Crystal record: Ge3Pb3C4 (R3m)

Ge3Pb3C4 was derived from Ge3Si3C4 (R3m; itself made from Si by substitution) by replacing Si by Pb.

How was it computed?
VASP relaxed the cell in r2SCAN, with PBE PAW potentials (C, Ge_d, Pb_d), a 520 eV cutoff, Gaussian smearing of 0.1 eV. A copy was also relaxed with PBEsol (VASP) and the machine-learned potential SevenNet-l3i5.

Computing times, on virtual CPUs of a shared Intel Xeon server
Method | k-points | One run
r2SCAN (VASP) | 11×11×11 | 3.7 min on 16 CPUs
PBEsol (VASP) | 11×11×11 | 2.9 min on 8 CPUs
MS-PBEl (VASP) | 11×11×11 | 6.2 min on 8 CPUs
SevenNet-l3i5 | n/a | under 1 s on 1 CPU
One run is the wall time to compute the 10-atom cell from scratch, at fixed geometry with those k-points, plus any analysis of its bands, orbitals and charges, which differs between methods.

A machine-learned potential finds that this structure, once disturbed, distorts and gains at least 302 meV per atom. The formation energy's elemental references include diamond-cubic C. The density of states is a broadened average over interpolated bands, and can be 20% or more from the value at the Fermi level itself.

Where are the atoms?
The crystal is trigonal (R3m). Its primitive cell in fractional coordinates:
a, b, c = 3.175, 3.175, 20.736 Å; α, β, γ = 94.39°, 94.39°, 60°
C 0.0397 0.0397 0.1191
C 0.6987 0.6987 0.0961
C 0.43 0.43 0.2899
C 0.3227 0.3227 0.968
Pb 0.0775 0.0775 0.2325
Pb 0.4676 0.4676 0.4029
Pb 0.9024 0.9024 0.7073
Ge 0.855 0.855 0.5649
Ge 0.2901 0.2901 0.8703
Ge 0.6663 0.6663 0.999

What does the calculation predict?
Property | r2SCAN | PBEsol | SevenNet-l3i5
Formation energy (eV/atom) | 1.130 | 1.109 | 1.133
Volume per atom (Å³) | 18.03 | 17.16 | 17.06
Density of states at E_F (states/eV per atom) | 0.31 | 0.31 | n/a

It has no band gap in r2SCAN, and the states at the Fermi level are mainly Ge p and Pb p.

What is known of its stability?
At 0 K, SevenNet-l3i5 finds it unstable against strain. In r2SCAN it is unstable against its elements.